Relaxed structures: Co3Sn2S2

Biaxial strain was applied to Co3Sn2S2 in the (10-10) plane. Positive strain is tensile. The atoms and the rest of the lattice relaxed, so that the only stress is the imposed one.

Co3Sn2S2 (R-3m), -0.5% biaxial strain in the (10-10) plane, spin-polarized, relaxed in PBEsol (VASP):
{"group": "C2/m", "cell": {"a": 9.136, "b": 5.264, "c": 5.288, "beta": 124.94}, "sites": [["Co", "2c", 0, 0, 0.5], ["Co", "4e", 0.25, 0.25, 0], ["S", "4i", 0.2182, 0.5, 0.2829], ["Sn", "2a", 0, 0, 0], ["Sn", "2d", 0, 0.5, 0.5]]}

Co3Sn2S2 (R-3m), -1% biaxial strain in the (10-10) plane, spin-polarized, relaxed in PBEsol (VASP):
{"group": "C2/m", "cell": {"a": 9.096, "b": 5.237, "c": 5.28, "beta": 124.55}, "sites": [["Co", "2c", 0, 0, 0.5], ["Co", "4e", 0.25, 0.25, 0], ["S", "4i", 0.2183, 0.5, 0.2839], ["Sn", "2a", 0, 0, 0], ["Sn", "2d", 0, 0.5, 0.5]]}

Co3Sn2S2 (R-3m), -1.5% biaxial strain in the (10-10) plane, spin-polarized, relaxed in PBEsol (VASP):
{"group": "C2/m", "cell": {"a": 9.057, "b": 5.211, "c": 5.273, "beta": 124.14}, "sites": [["Co", "2c", 0, 0, 0.5], ["Co", "4e", 0.25, 0.25, 0], ["S", "4i", 0.2183, 0.5, 0.285], ["Sn", "2a", 0, 0, 0], ["Sn", "2d", 0, 0.5, 0.5]]}

Co3Sn2S2 (R-3m), -1.5% biaxial strain in the (10-10) plane, other dimensions held, spin-polarized, relaxed in PBEsol (VASP):
{"group": "C2/m", "cell": {"a": 9.053, "b": 5.211, "c": 5.243, "beta": 124.65}, "sites": [["Co", "2c", 0, 0, 0.5], ["Co", "4e", 0.25, 0.25, 0], ["S", "4i", 0.2175, 0.5, 0.285], ["Sn", "2a", 0, 0, 0], ["Sn", "2d", 0, 0.5, 0.5]]}
